Crystal record: TaTi3Mn8Al4 (Pm-3m)

This crystal was derived from TiMn2Al (Fm-3m) by replacing 25% of the Ti by Ta in an ordered pattern.

VASP relaxed the cell in PBEsol, with PBE PAW potentials (Al, Ti_sv, Mn_pv, Ta_pv), a 500 eV cutoff, Gaussian smearing of 0.1 eV. A copy was also relaxed with the machine-learned potential SevenNet-0.

Computing times, on virtual CPUs of a shared Intel Xeon server
Method | k-points | One run
PBEsol (VASP) | 6×6×6 | not given
SevenNet-0 | n/a | 1 s on 1 CPU
PBEsol+DMFT (w2dynamics) | 6×6×6 | 7.2 min on 8 CPUs
One run is the wall time to compute the 16-atom cell from scratch, at fixed geometry with those k-points, plus any analysis of its bands, orbitals and charges, which differs between methods. DMFT's k-points and times are for primitive cells, which can have fewer atoms, and one run covers its bands and all the iterations of its loop.

The formation energy's elemental references include antiferromagnetic fcc Mn. The orbital moments come from the runs for the magnetic anisotropy, which add spin-orbit coupling to each method's collinear density on a finer k-mesh than the one listed (in the first method, 8×8×8), with the spins along a cube axis. The element is Mn. Such a moment is a mean over its atoms, is positive along an atom's spin, and counts only what lies near the atom, in a way that differs between programs. In tests, PBEsol's were about right for Ni, but 25 to 40% below the measured ones for Fe and Co. The spins were started parallel, and another order may lie lower.

data_TaTi3Mn8Al4
_symmetry_space_group_name_H-M 'Pm-3m'
_symmetry_Int_Tables_number 221
_cell_length_a 5.889
_cell_length_b 5.889
_cell_length_c 5.889
_cell_angle_alpha 90
_cell_angle_beta 90
_cell_angle_gamma 90
loop_
_atom_site_label
_atom_site_fract_x
_atom_site_fract_y
_atom_site_fract_z
Al1 0.5 0.5 0.5
Al2 0 0 0.5
Ta1 0 0 0
Ti1 0 0.5 0.5
Mn1 0.2513 0.2513 0.2513

Property | PBEsol | SevenNet-0
Formation energy (eV/atom) | −0.333 | −0.375
Spin moment per atom (μB) | 0.68 | n/a
Volume per atom (Å³) | 12.76 | 13.29
Orbital moment of the most magnetic element (μB) | 0.023 | n/a

It has no band gap in PBEsol, and the states at the Fermi level are mainly Mn d. Dynamical mean-field theory (PBEsol+DMFT in w2dynamics; U = 6 eV and J = 0.76 eV on Mn d) describes the paramagnet at 600 K. Such results depend on U and J. The paramagnet is a metal whose quasiparticles are damped, so its mass enhancement is rough. It has a mass enhancement of 2.6 and unscreened d moments of up to 1.3 μB.

At 0 K, SevenNet-0 finds no imaginary vibration at the zone centre.